Relaxed structures: Si2CGe

The amount of B in Si2CGe was varied, by putting it in place of one C atom (site 2 of 2) in cells of 32 and 16 atoms. In each cell the atoms and the lattice relaxed.

Si2CGe (P3m1), relaxed in PBE (GPAW):
{"group": "P3m1", "cell": {"a": 3.487, "c": 11.856}, "sites": [["C", "1a", 0, 0, 0.7302], ["C", "1b", "1/3", "2/3", 0.5234], ["Ge", "1b", "1/3", "2/3", 0.9843], ["Ge", "1c", "2/3", "1/3", 0.2755], ["Si", "1a", 0, 0, 0.8918], ["Si", "1b", "1/3", "2/3", 0.1843], ["Si", "1b", "1/3", "2/3", 0.684], ["Si", "1c", "2/3", "1/3", 0.4786]]}

B substituting for C (site 2 of 2) in Si2CGe (P3m1), 12.5% B, relaxed in PBE (GPAW):
{"group": "P3m1", "cell": {"a": 6.982, "c": 11.948}, "sites": [["B", "1a", 0, 0, 0.5192], ["C", "1b", "1/3", "2/3", 0.7309], ["C", "3d", 0.003, 0.5015, 0.5233], ["C", "3d", 0.3368, 0.1684, 0.7328], ["Ge", "1a", 0, 0, 0.9854], ["Ge", "1c", "2/3", "1/3", 0.2737], ["Ge", "3d", 0.0003, 0.5001, 0.9845], ["Ge", "3d", 0.1684, 0.3368, 0.2756], ["Si", "1a", 0, 0, 0.1859], ["Si", "1a", 0, 0, 0.6838], ["Si", "1b", "1/3", "2/3", 0.8914], ["Si", "1c", "2/3", "1/3", 0.4776], ["Si", "3d", 0.0013, 0.5006, 0.1826], ["Si", "3d", 0.1684, 0.3368, 0.4788], ["Si", "3d", 0.3343, 0.1671, 0.8925], ["Si", "3d", 0.5009, 0.0019, 0.6833]]}

B substituting for C (site 2 of 2) in Si2CGe (P3m1), 25% B, relaxed in PBE (GPAW):
16
Lattice="3.4827 0 0 -1.7414 3.0161 0 0 0 24.136" pbc="T T T"
Si 0 2.011 2.131
Ge 1.741 1.005 3.352
Si 1.741 1.005 5.844
B 0 2.011 6.27
Si 0 2.011 8.272
C 0 0 8.926
Si 0 0 10.8
Ge 0 2.011 11.956
Si 0 2.011 14.325
Ge 1.741 1.005 15.428
Si 1.741 1.005 17.84
C 0 2.011 18.372
Si 0 2.011 20.277
C 0 0 20.825
Si 0 0 22.741
Ge 0 2.011 23.879
